Relaxed structures: AlB3N4

In AlB3N4, every Al atom was replaced by Sc, In or Sb. Each began in the structure of AlB3N4, and the atoms and the lattice relaxed within its symmetry.

AlB3N4 (Pmm2), unstable to distortion according to a learned potential, relaxed in LDA (SIESTA):
{"group": "Pmm2", "cell": {"a": 2.631, "b": 6.295, "c": 4.683}, "sites": [["Al", "1c", 0.5, 0, 0.4748], ["B", "1a", 0, 0, 0.9801], ["B", "1b", 0, 0.5, 0.0176], ["B", "1d", 0.5, 0.5, 0.5212], ["N", "1a", 0, 0, 0.6874], ["N", "1b", 0, 0.5, 0.3524], ["N", "1c", 0.5, 0, 0.1149], ["N", "1d", 0.5, 0.5, 0.8517]]}

ScB3N4 (Pmm2), unstable to distortion according to a learned potential, relaxed in LDA (SIESTA):
{"group": "Pmm2", "cell": {"a": 2.66, "b": 5.939, "c": 5.018}, "sites": [["B", "1a", 0, 0, 0.9758], ["B", "1b", 0, 0.5, 0.0148], ["B", "1d", 0.5, 0.5, 0.5297], ["N", "1a", 0, 0, 0.7033], ["N", "1b", 0, 0.5, 0.3666], ["N", "1c", 0.5, 0, 0.0891], ["N", "1d", 0.5, 0.5, 0.8596], ["Sc", "1c", 0.5, 0, 0.4612]]}

InB3N4 (Pmm2), unstable to distortion according to a learned potential, relaxed in LDA (SIESTA):
{"group": "Pmm2", "cell": {"a": 2.693, "b": 6.292, "c": 5.057}, "sites": [["B", "1a", 0, 0, 0.9819], ["B", "1b", 0, 0.5, 0.0094], ["B", "1d", 0.5, 0.5, 0.5214], ["In", "1c", 0.5, 0, 0.4616], ["N", "1a", 0, 0, 0.718], ["N", "1b", 0, 0.5, 0.3606], ["N", "1c", 0.5, 0, 0.0927], ["N", "1d", 0.5, 0.5, 0.8545]]}

SbB3N4 (Pmm2), unstable to distortion according to a learned potential, relaxed in PBE+D3(BJ) (VASP):
{"group": "Pmm2", "cell": {"a": 2.636, "b": 6.469, "c": 6.156}, "sites": [["B", "1a", 0, 0, 0.1059], ["B", "1b", 0, 0.5, 0.8143], ["B", "1d", 0.5, 0.5, 0.3008], ["N", "1a", 0, 0, 0.8728], ["N", "1b", 0, 0.5, 0.3042], ["N", "1c", 0.5, 0, 0.2139], ["N", "1d", 0.5, 0.5, 0.8082], ["Sb", "1c", 0.5, 0, 0.5799]]}

SbB3N4 (Pmm2), unstable to distortion according to a learned potential, relaxed in LDA (SIESTA):
{"group": "Pmm2", "cell": {"a": 2.656, "b": 6.062, "c": 6.141}, "sites": [["B", "1a", 0, 0, 0.117], ["B", "1b", 0, 0.5, 0.8166], ["B", "1d", 0.5, 0.5, 0.2845], ["N", "1a", 0, 0, 0.8833], ["N", "1b", 0, 0.5, 0.2869], ["N", "1c", 0.5, 0, 0.2234], ["N", "1d", 0.5, 0.5, 0.8004], ["Sb", "1c", 0.5, 0, 0.5879]]}

ScB3N4 (Pmm2), held on the lattice of AlB3N4, relaxed in LDA (SIESTA):
{"group": "Pmm2", "cell": {"a": 2.631, "b": 6.296, "c": 4.683}, "sites": [["B", "1a", 0, 0, 0.9847], ["B", "1b", 0, 0.5, 0.0224], ["B", "1d", 0.5, 0.5, 0.5279], ["N", "1a", 0, 0, 0.7021], ["N", "1b", 0, 0.5, 0.3593], ["N", "1c", 0.5, 0, 0.084], ["N", "1d", 0.5, 0.5, 0.8584], ["Sc", "1c", 0.5, 0, 0.4613]]}
